Relaxed structures: PbSe

A uniaxial stress strained PbSe along [001]. Positive strain is tensile. The atoms and the rest of the lattice relaxed, so that the only stress is the imposed one.

PbSe (Fm-3m), relaxed in LDA (CP2K):
{"group": "Fm-3m", "cell": {"a": 6.003}, "sites": [["Pb", "4a", 0, 0, 0], ["Se", "4b", 0, 0, 0.5]]}

PbSe (Fm-3m), -1% uniaxial strain along [001], relaxed in PBEsol (VASP):
{"group": "I4/mmm", "cell": {"a": 4.319, "c": 6.043}, "sites": [["Pb", "2a", 0, 0, 0], ["Se", "2b", 0, 0, 0.5]]}

PbSe (Fm-3m), -1% uniaxial strain along [001], relaxed in PBE (GPAW):
{"group": "I4/mmm", "cell": {"a": 4.394, "c": 6.146}, "sites": [["Pb", "2a", 0, 0, 0], ["Se", "2b", 0, 0, 0.5]]}

PbSe (Fm-3m), -1% uniaxial strain along [001], relaxed in LDA (CP2K):
{"group": "I4/mmm", "cell": {"a": 4.246, "c": 5.943}, "sites": [["Pb", "2a", 0, 0, 0], ["Se", "2b", 0, 0, 0.5]]}

PbSe (Fm-3m), -2% uniaxial strain along [001], relaxed in PBEsol (VASP):
{"group": "I4/mmm", "cell": {"a": 4.323, "c": 5.982}, "sites": [["Pb", "2a", 0, 0, 0], ["Se", "2b", 0, 0, 0.5]]}

PbSe (Fm-3m), -2% uniaxial strain along [001], relaxed in PBE (GPAW):
{"group": "I4/mmm", "cell": {"a": 4.398, "c": 6.083}, "sites": [["Pb", "2a", 0, 0, 0], ["Se", "2b", 0, 0, 0.5]]}

PbSe (Fm-3m), -2% uniaxial strain along [001], relaxed in LDA (CP2K):
{"group": "I4/mmm", "cell": {"a": 4.249, "c": 5.883}, "sites": [["Pb", "2a", 0, 0, 0], ["Se", "2b", 0, 0, 0.5]]}

PbSe (Fm-3m), -3% uniaxial strain along [001], relaxed in PBEsol (VASP):
{"group": "I4/mmm", "cell": {"a": 4.326, "c": 5.92}, "sites": [["Pb", "2a", 0, 0, 0], ["Se", "2b", 0, 0, 0.5]]}

PbSe (Fm-3m), -3% uniaxial strain along [001], relaxed in PBE (GPAW):
{"group": "I4/mmm", "cell": {"a": 4.403, "c": 6.021}, "sites": [["Pb", "2a", 0, 0, 0], ["Se", "2b", 0, 0, 0.5]]}

PbSe (Fm-3m), -3% uniaxial strain along [001], relaxed in LDA (CP2K):
{"group": "I4/mmm", "cell": {"a": 4.252, "c": 5.823}, "sites": [["Pb", "2a", 0, 0, 0], ["Se", "2b", 0, 0, 0.5]]}

PbSe (Fm-3m), -3% uniaxial strain along [001], other dimensions held, relaxed in PBEsol (VASP):
{"group": "I4/mmm", "cell": {"a": 4.316, "c": 5.92}, "sites": [["Pb", "2a", 0, 0, 0], ["Se", "2b", 0, 0, 0.5]]}

PbSe (Fm-3m), -3% uniaxial strain along [001], other dimensions held, relaxed in PBE (GPAW):
{"group": "I4/mmm", "cell": {"a": 4.389, "c": 6.021}, "sites": [["Pb", "2a", 0, 0, 0], ["Se", "2b", 0, 0, 0.5]]}

PbSe (Fm-3m), -3% uniaxial strain along [001], other dimensions held, relaxed in LDA (CP2K):
{"group": "I4/mmm", "cell": {"a": 4.245, "c": 5.823}, "sites": [["Pb", "2a", 0, 0, 0], ["Se", "2b", 0, 0, 0.5]]}
